Relaxed structures: MoAsI

Hydrostatic pressure was applied to MoAsI. The atoms and the lattice relaxed at each pressure.

MoAsI (Pnma), unstable to distortion according to a learned potential, relaxed in PBE+D3(BJ) (GPAW):
{"group": "Pnma", "cell": {"a": 6.318, "b": 3.42, "c": 12.359}, "sites": [["As", "4c", 0.0671, 0.25, 0.9116], ["I", "4c", 0.0681, 0.75, 0.6695], ["Mo", "4c", 0.19, 0.25, 0.506]]}

MoAsI (Pnma), at 2 GPa, relaxed in PBE+D3(BJ) (GPAW):
{"group": "Pnma", "cell": {"a": 6.27, "b": 3.388, "c": 12.158}, "sites": [["As", "4c", 0.0664, 0.25, 0.9091], ["I", "4c", 0.0697, 0.75, 0.6723], ["Mo", "4c", 0.1896, 0.25, 0.5059]]}

MoAsI (Pnma), at 4 GPa, relaxed in PBE+D3(BJ) (GPAW):
{"group": "Pnma", "cell": {"a": 6.226, "b": 3.36, "c": 12.022}, "sites": [["As", "4c", 0.0658, 0.25, 0.9072], ["I", "4c", 0.071, 0.75, 0.6743], ["Mo", "4c", 0.1892, 0.25, 0.5058]]}

MoAsI (Pnma), at 6 GPa, relaxed in PBE+D3(BJ) (GPAW):
{"group": "Pnma", "cell": {"a": 6.187, "b": 3.336, "c": 11.916}, "sites": [["As", "4c", 0.0652, 0.25, 0.9056], ["I", "4c", 0.072, 0.75, 0.6759], ["Mo", "4c", 0.1889, 0.25, 0.5057]]}
